Relaxed structures: YPdAl5

One point defect at a time was put into YPdAl5: H interstitial; N interstitial. The perfect cell has 28 atoms. Its lattice was held, and the atoms relaxed.

A neutral H interstitial in YPdAl5 (P4/mmm), 28-atom cell, relaxed in r2SCAN:
{"group": "I4mm", "cell": {"a": 8.61, "c": 13.753}, "sites": [["Al", "2a", 0, 0, 0.2453], ["Al", "2a", 0, 0, 0.7539], ["Al", "4b", 0, 0.5, 0.2544], ["Al", "8d", 0, 0.228, 0.4059], ["Al", "8d", 0, 0.2487, 0.1039], ["Al", "8d", 0, 0.2512, 0.9041], ["Al", "8d", 0, 0.2548, 0.6048], ["H", "2a", 0, 0, 0.4299], ["Pd", "8c", 0.2494, 0.2494, 0.0043], ["Y", "8c", 0.2496, 0.2496, 0.2548]]}

A neutral H interstitial in YPdAl5 (P4/mmm), 28-atom cell, relaxed in PBEsol:
{"group": "I4mm", "cell": {"a": 8.569, "c": 13.708}, "sites": [["Al", "2a", 0, 0, 0.2464], ["Al", "2a", 0, 0, 0.7541], ["Al", "4b", 0, 0.5, 0.2548], ["Al", "8d", 0, 0.2302, 0.4053], ["Al", "8d", 0, 0.2489, 0.1043], ["Al", "8d", 0, 0.2509, 0.9037], ["Al", "8d", 0, 0.2538, 0.605], ["H", "2a", 0, 0, 0.4302], ["Pd", "8c", 0.2493, 0.2493, 0.0043], ["Y", "8c", 0.2497, 0.2497, 0.2547]]}

A neutral H interstitial in YPdAl5 (P4/mmm), 28-atom cell, relaxed in r2SCAN+SOC:
{"group": "I4mm", "cell": {"a": 8.611, "c": 13.75}, "sites": [["Al", "2a", 0, 0, 0.2453], ["Al", "2a", 0, 0, 0.754], ["Al", "4b", 0, 0.5, 0.2545], ["Al", "8d", 0, 0.2281, 0.4059], ["Al", "8d", 0, 0.2489, 0.1039], ["Al", "8d", 0, 0.2508, 0.9041], ["Al", "8d", 0, 0.2547, 0.6048], ["H", "2a", 0, 0, 0.4298], ["Pd", "8c", 0.2494, 0.2494, 0.0043], ["Y", "8c", 0.2496, 0.2496, 0.2548]]}

A neutral N interstitial in YPdAl5 (P4/mmm), 28-atom cell, relaxed in r2SCAN:
29
Lattice="0 8.6101 0 -8.6101 0 0 4.305 4.305 6.8764" pbc="T T T"
Al -2.153 2.181 0.324
Al -4.372 2.087 2.027
Al 0.067 2.087 2.027
Al -6.458 4.304 1.997
Al -2.153 4.349 2.04
Al -4.314 6.412 2.037
Al 0.009 6.412 2.037
Al -6.458 8.539 2.014
Al -2.153 8.552 2.087
Pd -4.289 4.237 3.373
Pd -0.016 4.237 3.373
Pd -4.335 8.541 3.432
Pd 0.03 8.541 3.432
Al 2.153 3.886 4.666
Al -4.827 6.38 4.743
Al 0.522 6.38 4.743
Al -2.153 4.39 4.775
Al -2.153 8.476 4.788
Al 2.153 8.839 4.797
Al -4.198 10.72 4.784
Al -0.107 10.72 4.784
N 2.153 5.568 5.549
Y 0.039 4.279 6.825
Y 4.266 4.279 6.825
Al -2.153 6.405 6.833
Y -4.286 8.58 6.841
Y -0.019 8.58 6.841
Al -2.153 10.749 6.868
Al 2.153 10.711 6.859

A neutral N interstitial in YPdAl5 (P4/mmm), 28-atom cell, relaxed in PBEsol:
29
Lattice="0 8.5692 0 -8.5692 0 0 4.2846 4.2846 6.8542" pbc="T T T"
Al -2.142 2.172 0.34
Al -4.379 2.077 2.021
Al 0.094 2.077 2.021
Al -6.427 4.314 1.99
Al -2.142 4.334 2.031
Al -4.28 6.384 2.023
Al -0.005 6.384 2.023
Al -6.427 8.478 2.002
Al -2.142 8.515 2.081
Pd -4.267 4.22 3.362
Pd -0.017 4.22 3.362
Pd -4.314 8.499 3.422
Pd 0.029 8.499 3.422
Al 2.142 3.817 4.65
Al -4.814 6.351 4.724
Al 0.53 6.351 4.724
Al -2.142 4.412 4.761
Al -2.142 8.397 4.776
Al 2.142 8.832 4.779
Al -4.129 10.669 4.767
Al -0.156 10.669 4.767
N 2.142 5.513 5.548
Y 0.051 4.265 6.795
Y 4.233 4.265 6.795
Al -2.142 6.375 6.814
Y -4.268 8.537 6.817
Y -0.017 8.537 6.817
Al -2.142 10.701 6.845
Al 2.142 10.658 6.852

A neutral N interstitial in YPdAl5 (P4/mmm), 28-atom cell, relaxed in r2SCAN+SOC:
29
Lattice="0 8.6105 0 -8.6105 0 0 4.3053 4.3053 6.8748" pbc="T T T"
Al -2.153 2.182 0.322
Al -4.37 2.087 2.027
Al 0.064 2.087 2.027
Al -6.458 4.3 1.996
Al -2.153 4.347 2.039
Al -4.315 6.412 2.037
Al 0.01 6.412 2.037
Al -6.458 8.541 2.014
Al -2.153 8.554 2.086
Pd -4.29 4.237 3.372
Pd -0.016 4.237 3.372
Pd -4.335 8.542 3.431
Pd 0.03 8.542 3.431
Al 2.153 3.889 4.666
Al -4.826 6.38 4.742
Al 0.521 6.38 4.742
Al -2.153 4.389 4.773
Al -2.153 8.478 4.787
Al 2.153 8.839 4.796
Al -4.199 10.721 4.783
Al -0.106 10.721 4.783
N 2.153 5.57 5.546
Y 0.038 4.278 6.824
Y 4.267 4.278 6.824
Al -2.153 6.406 6.832
Y -4.287 8.581 6.839
Y -0.019 8.581 6.839
Al -2.153 10.749 6.867
Al 2.153 10.712 6.857
